Monoclinic SrCaZn4P4 from first principles

This crystal was modelled from CaZn2P2 (P-3m1) by replacing 50% of the Ca by Sr in an ordered pattern.

We optimised the atoms and lattice with plane-wave r2SCAN in our DFT code, keeping the symmetry. We then ran the hybrid HSE06+D3(BJ) (our DFT code) and PBEsol+U (VASP; U = 7.5 eV on Zn d) on the result. For comparison we relaxed it with PBEsol (our DFT code).

Computing times, on virtual CPUs of a shared Intel Xeon (Granite Rapids) server
Method | k-points | One run
r2SCAN (our DFT code) | 7×7×7 | 4.1 min on 1 CPU
r2SCAN (VASP) | 7×7×7 | not given
PBEsol (our DFT code) | 7×7×7 | 76 s on 1 CPU
PBEsol+U (VASP) | 7×7×7 | not given
mBJ (VASP) | 7×7×7 | not given
HSE06+D3(BJ) (our DFT code) | 4×4×4 | 4.5 min on 4 CPUs
One run is the wall time to compute the 10-atom cell from scratch, at fixed geometry with those k-points, plus any analysis of its bands, orbitals and charges, which differs between methods.

The formation energy's elemental references include orthorhombic P.

data_SrCaZn4P4
_symmetry_space_group_name_H-M 'C2/m'
_symmetry_Int_Tables_number 12
_cell_length_a 15.595
_cell_length_b 4.049
_cell_length_c 7.007
_cell_angle_alpha 90
_cell_angle_beta 116.67
_cell_angle_gamma 90
loop_
_atom_site_label
_atom_site_fract_x
_atom_site_fract_y
_atom_site_fract_z
P1 0.1349 0 0.7978
P2 0.6351 0 0.3059
Sr1 0 0 0
Ca1 0 0.5 0.5
Zn1 0.684 0 0.0179
Zn2 0.1849 0 0.5176

Property | Method and value
Band gap (eV) | r2SCAN gives 1.10, HSE06+D3(BJ) gives 1.49, PBEsol gives 0.71, PBEsol+U gives 0.82
Formation energy (eV/atom) | r2SCAN gives −0.835, PBEsol gives −0.710
Volume per atom (Å³) | r2SCAN gives 19.77, PBEsol gives 19.21
Bulk modulus (GPa) | PBEsol gives 73
Harmonic-mean hole mass (m_e) | r2SCAN gives 0.24, PBEsol gives 0.21
Shear modulus (GPa) | PBEsol gives 46
Debye temperature from elasticity (K) | PBEsol gives 398

In r2SCAN the gap is indirect; the valence edge is mainly P p.

At 0 K, PBEsol finds no imaginary vibration at the zone centre. Its r2SCAN energy of mixing from CaZn2P2 and SrZn2P2 in the P-3m1 structure is +6 meV/atom.